Computed properties of KTlMnSnI6 (R3)

This crystal was built from Tl2MnSnBr6 (R-3) by replacing 50% of the Tl by Ag in an ordered pattern, then replacing Br by I, then replacing Ag by K.

Method
We optimised the atoms and lattice with plane-wave HSE06 in VASP, keeping the symmetry. We then ran PBEsol+SOC (VASP) on the result. For comparison we relaxed it with r2SCAN (VASP).

Computing times, on virtual CPUs of a shared Intel Xeon server
Method | k-points | One run
HSE06 (VASP) | 2×2×2 | not given
r2SCAN (VASP) | 4×4×4 | not given
PBEsol+SOC (VASP) | 4×4×4 | not given
LAK (VASP) | 4×4×4 | not given
TASK (GPAW) | 4×4×4 | 14 min on 8 CPUs
PBEsol+DMFT (w2dynamics) | 6×6×6 | not given
One run is the wall time to compute the 10-atom cell from scratch, at fixed geometry with those k-points, plus any analysis of its bands, orbitals and charges, which differs between methods. Semilocal runs correct the energies, forces and stresses of HSE06 (VASP) for a coarse k-mesh, and a single run's time leaves them out. DMFT's k-points and times are for primitive cells, which can have fewer atoms, and one run covers its bands and all the iterations of its loop.

The formation energy's elemental references include the I2 molecule and antiferromagnetic fcc Mn. The HSE06 k-mesh is coarse, which can put its gap about 0.05 eV off. The spins were started parallel, and another order may lie lower.

Structure
The crystal is trigonal (R3). Its primitive cell in fractional coordinates:
a, b, c = 8.385, 8.385, 8.385 Å; α, β, γ = 60.02°, 60.02°, 60.02°
Mn 0.9997 0.9997 0.9997
I 0.7651 0.1498 0.3275
I 0.2319 0.8488 0.6725
I 0.3275 0.7651 0.1498
I 0.6725 0.2319 0.8488
I 0.1498 0.3275 0.7651
I 0.8488 0.6725 0.2319
Sn 0.4979 0.4979 0.4979
K 0.2172 0.2172 0.2172
Tl 0.7894 0.7894 0.7894

Properties
Band gap (eV): HSE06 gives 2.16, r2SCAN gives 1.69, PBEsol+SOC gives 1.04
Formation energy (eV/atom): HSE06 gives −0.949, r2SCAN gives −1.008
Spin moment per atom (μB): HSE06 gives 0.50, r2SCAN gives 0.50, PBEsol+SOC gives 0.50
Volume per atom (Å³): HSE06 gives 41.70, r2SCAN gives 41.17

Local-orbital LDA in the program SIESTA disagrees on the volume per atom, giving 36.54 Å³. The hybrid RS-DDH in the program VASP has no result, as it needs a permittivity, and no sound one was reached. Dynamical mean-field theory (PBEsol+DMFT in w2dynamics; U = 6.8 eV and J = 0.76 eV on Mn d; a static U of 3 eV on I p) describes the paramagnet at 600 K. Such results depend on U and J, and a gap is typically 0.6 eV off. The paramagnet is an insulator, whose states are 12% Mn d just below the gap and 1% just above. It has a gap of about 2.3 eV and unscreened d moments of up to 4.9 μB.

Stability
At 0 K, the machine-learned potential PET-OMat-S finds a vibration that is very soft or unstable.